Relaxed structures: TiHfCN

One point defect at a time was put into TiHfCN: C vacancy; N-on-C antisite; Ti vacancy. The perfect cell has 28 atoms. Its lattice was held, and the atoms relaxed.

A neutral N-on-C antisite in TiHfCN (R3m), 28-atom cell, relaxed in r2SCAN (VASP):
{"group": "R3", "cell": {"a": 8.316, "c": 15.366}, "sites": [["C", "9b", 0.0483, 0.8089, 0.9844], ["C", "9b", 0.1426, 0.4273, 0.3177], ["Hf", "3a", 0, 0, 0.0707], ["Hf", "9b", 0.0481, 0.8099, 0.7375], ["Hf", "9b", 0.1417, 0.4279, 0.071], ["N", "3a", 0, 0, 0.3195], ["N", "3a", 0, 0, 0.824], ["N", "9b", 0.0465, 0.809, 0.4903], ["N", "9b", 0.1419, 0.429, 0.824], ["Ti", "3a", 0, 0, 0.5735], ["Ti", "9b", 0.0475, 0.8058, 0.2395], ["Ti", "9b", 0.1422, 0.4283, 0.5732]]}

A neutral N-on-C antisite in TiHfCN (R3m), 28-atom cell, relaxed in PBEsol (VASP):
{"group": "R3", "cell": {"a": 8.265, "c": 15.248}, "sites": [["C", "9b", 0.0485, 0.2391, 0.6352], ["C", "9b", 0.1424, 0.7149, 0.9684], ["Hf", "3a", 0, 0, 0.2147], ["Hf", "9b", 0.0471, 0.2384, 0.8812], ["Hf", "9b", 0.1432, 0.7147, 0.2145], ["N", "3a", 0, 0, 0.4611], ["N", "3a", 0, 0, 0.967], ["N", "9b", 0.0463, 0.2377, 0.1278], ["N", "9b", 0.1423, 0.7132, 0.4614], ["Ti", "3a", 0, 0, 0.7127], ["Ti", "9b", 0.0473, 0.2384, 0.3797], ["Ti", "9b", 0.14, 0.7141, 0.7132]]}

A neutral Ti vacancy in TiHfCN (R3m), 28-atom cell, relaxed in r2SCAN (VASP):
{"group": "R3", "cell": {"a": 8.316, "c": 15.366}, "sites": [["C", "3a", 0, 0, 0.7477], ["C", "9b", 0.045, 0.8074, 0.4125], ["C", "9b", 0.1319, 0.4137, 0.7474], ["Hf", "3a", 0, 0, 0.4994], ["Hf", "9b", 0.049, 0.8146, 0.1627], ["Hf", "9b", 0.1493, 0.4326, 0.5055], ["N", "3a", 0, 0, 0.2486], ["N", "9b", 0.0517, 0.7974, 0.9152], ["N", "9b", 0.1401, 0.4289, 0.2532], ["Ti", "9b", 0.0502, 0.8078, 0.6696], ["Ti", "9b", 0.1358, 0.4209, 0.0017]]}
